Relaxed structures: FeCoNi

In FeCoNi, every Co atom was replaced by Mn or Pt. Each began in the structure of FeCoNi, and the atoms and the lattice relaxed within its symmetry.

FeCoNi (I4mm), spin-polarized, unstable to distortion according to a learned potential, relaxed in PBE (VASP):
{"group": "I4mm", "cell": {"a": 2.868, "c": 8.307}, "sites": [["Co", "2a", 0, 0, 0.3266], ["Fe", "2a", 0, 0, 0.6707], ["Ni", "2a", 0, 0, 0.0027]]}

FePtNi (I4mm), held on the lattice of FeCoNi, spin-polarized, relaxed in PBE (VASP):
{"group": "I4mm", "cell": {"a": 2.867, "c": 8.312}, "sites": [["Fe", "2a", 0, 0, 0.6511], ["Ni", "2a", 0, 0, 0.0159], ["Pt", "2a", 0, 0, 0.3329]]}
